Relaxed structures: CuBSe2

In CuBSe2, one B atom in 10 was replaced by Li or Fe. All runs used one cell of 40 atoms, in which the atoms and the lattice relaxed.

Li substituting for B in CuBSe2 (I-42d), 1 in 10, relaxed in r2SCAN:
{"group": "I-4", "cell": {"a": 11.837, "c": 9.872}, "sites": [["B", "2b", 0, 0, 0.5], ["B", "8g", 0.1031, 0.1975, 0.2481], ["B", "8g", 0.1091, 0.7041, 0.01], ["Cu", "2a", 0, 0, 0], ["Cu", "2c", 0, 0.5, 0.25], ["Cu", "8g", 0.0947, 0.2015, 0.7404], ["Cu", "8g", 0.0996, 0.7007, 0.4925], ["Li", "2d", 0, 0.5, 0.75], ["Se", "8g", 0.0294, 0.8614, 0.3725], ["Se", "8g", 0.0383, 0.3286, 0.129], ["Se", "8g", 0.0668, 0.3592, 0.6021], ["Se", "8g", 0.0675, 0.8401, 0.8777], ["Se", "8g", 0.2408, 0.2528, 0.3664]]}

Li substituting for B in CuBSe2 (I-42d), 1 in 10, relaxed in PBEsol:
{"group": "I-4", "cell": {"a": 11.726, "c": 9.836}, "sites": [["B", "2b", 0, 0, 0.5], ["B", "8g", 0.1033, 0.1974, 0.2484], ["B", "8g", 0.1087, 0.7047, 0.0105], ["Cu", "2a", 0, 0, 0], ["Cu", "2c", 0, 0.5, 0.25], ["Cu", "8g", 0.0945, 0.2017, 0.7402], ["Cu", "8g", 0.1002, 0.7008, 0.4915], ["Li", "2d", 0, 0.5, 0.75], ["Se", "8g", 0.03, 0.8611, 0.3723], ["Se", "8g", 0.0385, 0.3292, 0.1291], ["Se", "8g", 0.0661, 0.3592, 0.6016], ["Se", "8g", 0.0666, 0.8402, 0.8777], ["Se", "8g", 0.2417, 0.2523, 0.3665]]}

Li substituting for B in CuBSe2 (I-42d), 1 in 10, relaxed in r2SCAN+rVV10:
{"group": "I-4", "cell": {"a": 11.792, "c": 9.832}, "sites": [["B", "2b", 0, 0, 0.5], ["B", "8g", 0.1032, 0.1975, 0.2482], ["B", "8g", 0.1089, 0.7041, 0.01], ["Cu", "2a", 0, 0, 0], ["Cu", "2c", 0, 0.5, 0.25], ["Cu", "8g", 0.0946, 0.2014, 0.7405], ["Cu", "8g", 0.0998, 0.7006, 0.4922], ["Li", "2d", 0, 0.5, 0.75], ["Se", "8g", 0.0296, 0.8612, 0.3725], ["Se", "8g", 0.0384, 0.3288, 0.129], ["Se", "8g", 0.0665, 0.3594, 0.6024], ["Se", "8g", 0.0672, 0.8402, 0.8778], ["Se", "8g", 0.2411, 0.2528, 0.3664]]}

Fe substituting for B in CuBSe2 (I-42d), 1 in 10, spin-polarized, relaxed in r2SCAN:
{"group": "I-4", "cell": {"a": 11.857, "c": 9.857}, "sites": [["B", "2b", 0, 0, 0.5], ["B", "8g", 0.1022, 0.1986, 0.2483], ["B", "8g", 0.1071, 0.7055, 0.0099], ["Cu", "2a", 0, 0, 0], ["Cu", "2c", 0, 0.5, 0.25], ["Cu", "8g", 0.0948, 0.1974, 0.7447], ["Cu", "8g", 0.1012, 0.7003, 0.4931], ["Fe", "2d", 0, 0.5, 0.75], ["Se", "8g", 0.0288, 0.8606, 0.3737], ["Se", "8g", 0.0383, 0.3293, 0.128], ["Se", "8g", 0.067, 0.3569, 0.6049], ["Se", "8g", 0.0688, 0.8407, 0.8778], ["Se", "8g", 0.2391, 0.2547, 0.367]]}

Fe substituting for B in CuBSe2 (I-42d), 1 in 10, spin-polarized, relaxed in PBEsol:
{"group": "I-4", "cell": {"a": 11.743, "c": 9.805}, "sites": [["B", "2b", 0, 0, 0.5], ["B", "8g", 0.1023, 0.1988, 0.2483], ["B", "8g", 0.1069, 0.7054, 0.0095], ["Cu", "2a", 0, 0, 0], ["Cu", "2c", 0, 0.5, 0.25], ["Cu", "8g", 0.0949, 0.1979, 0.7445], ["Cu", "8g", 0.1004, 0.7, 0.4938], ["Fe", "2d", 0, 0.5, 0.75], ["Se", "8g", 0.0295, 0.86, 0.3737], ["Se", "8g", 0.0386, 0.3302, 0.1276], ["Se", "8g", 0.0665, 0.358, 0.6069], ["Se", "8g", 0.068, 0.8409, 0.8776], ["Se", "8g", 0.2397, 0.2541, 0.3674]]}

Fe substituting for B in CuBSe2 (I-42d), 1 in 10, spin-polarized, relaxed in r2SCAN+rVV10:
{"group": "I-4", "cell": {"a": 11.812, "c": 9.822}, "sites": [["B", "2b", 0, 0, 0.5], ["B", "8g", 0.1023, 0.1987, 0.2483], ["B", "8g", 0.1071, 0.7057, 0.0101], ["Cu", "2a", 0, 0, 0], ["Cu", "2c", 0, 0.5, 0.25], ["Cu", "8g", 0.0946, 0.1974, 0.7447], ["Cu", "8g", 0.1013, 0.7003, 0.493], ["Fe", "2d", 0, 0.5, 0.75], ["Se", "8g", 0.029, 0.8605, 0.3737], ["Se", "8g", 0.0383, 0.3296, 0.128], ["Se", "8g", 0.0669, 0.3568, 0.6049], ["Se", "8g", 0.0686, 0.8408, 0.8778], ["Se", "8g", 0.2395, 0.2545, 0.3669]]}

Fe substituting for B in CuBSe2 (I-42d), 1 in 10, spin-polarized, relaxed in HSE06:
{"group": "I-4", "cell": {"a": 11.948, "c": 9.774}, "sites": [["B", "2b", 0, 0, 0.5], ["B", "8g", 0.1023, 0.1985, 0.2485], ["B", "8g", 0.1069, 0.7065, 0.0108], ["Cu", "2a", 0, 0, 0], ["Cu", "2c", 0, 0.5, 0.25], ["Cu", "8g", 0.0945, 0.1965, 0.7444], ["Cu", "8g", 0.102, 0.7, 0.493], ["Fe", "2d", 0, 0.5, 0.75], ["Se", "8g", 0.0263, 0.8614, 0.3742], ["Se", "8g", 0.037, 0.327, 0.1284], ["Se", "8g", 0.0686, 0.358, 0.6037], ["Se", "8g", 0.0708, 0.8398, 0.8781], ["Se", "8g", 0.2375, 0.2557, 0.3661]]}
